Computed properties of BeCd3SeTe3 (P3m1)

BeCd3SeTe3 was modelled from MgCd3SeTe3 (P3m1; itself made from CdTe by substitution) by replacing Mg by Be.

How was it computed?
The geometry is from r2SCAN (our DFT code, 500 eV cutoff) under symmetry constraints. Single-point runs followed with the hybrid HSE06 (VASP).

Computing times, on virtual CPUs of a shared AMD EPYC server
Method | k-points | One run
r2SCAN (our DFT code) | 6×6×2 | 59 s on 1 CPU
r2SCAN+rVV10 (VASP) | 6×6×2 | not given
TASK (GPAW) | 6×6×2 | not given
HSE06 (VASP) | 4×4×1 | not given
r2SCAN50+SOC (our DFT code) | 4×4×1 | 6.2 min on 4 CPUs
One run is the wall time to compute the 8-atom cell from scratch, at fixed geometry with those k-points, plus any analysis of its bands, orbitals and charges, which differs between methods.

Spin-orbit coupling is left out of the properties listed below, though the crystal holds Te. For the thermal conductivity, force constants were fitted to randomly displaced supercells, with k-meshes of their own, for the phonons' Boltzmann equation with three-phonon, four-phonon and isotope scattering. The crystal is perfect, ordered and at its 0 K volume, and conduction and scattering by electrons are left out. With r2SCAN or PBEsol, half of about 90 measured crystals came within a fifth and nine in ten within a factor of 2, not counting the softest and most anharmonic, for which no value is given. A random alloy can conduct several times less than an ordered one, and tens of times less if its masses differ widely. A learned potential lacks long-range dipole forces, and is typically 10 to 25% from DFT.

Where are the atoms?
data_BeCd3SeTe3
_symmetry_space_group_name_H-M 'P3m1'
_symmetry_Int_Tables_number 156
_cell_length_a 4.384
_cell_length_b 4.384
_cell_length_c 14.624
_cell_angle_alpha 90
_cell_angle_beta 90
_cell_angle_gamma 120
loop_
_atom_site_label
_atom_site_fract_x
_atom_site_fract_y
_atom_site_fract_z
Be1 0.3333 0.6667 0.747
Se1 0.3333 0.6667 0.4439
Cd1 0 0 0.9934
Cd2 0.3333 0.6667 0.2639
Cd3 0 0 0.5046
Te1 0 0 0.1848
Te2 0 0 0.6983
Te3 0.3333 0.6667 0.9141

What does the calculation predict?
Method | Band gap (eV) | Formation energy (eV/atom) | Volume per atom (Å³) | Mean lattice thermal conductivity at 300 K (W/(m K))
r2SCAN | 1.06 | −0.522 | 30.43 | 3.62
HSE06 | 1.43 | n/a | n/a | n/a

In r2SCAN the gap is direct; the valence edge is mainly Te p; the conduction edge is mainly Cd s. r2SCAN50 typically makes a semiconductor's gap 2.2 eV too wide. The hybrid r2SCAN50+SOC in our DFT code disagrees on the band gap, giving 3.34 eV. PBEsol+SOC in the program VASP disagrees on the band gap, giving 0.23 eV.

What is known of its stability?
At 0 K, r2SCAN finds no imaginary vibration at the zone centre, though PBEsol in our DFT code finds a vibration that is very soft or unstable.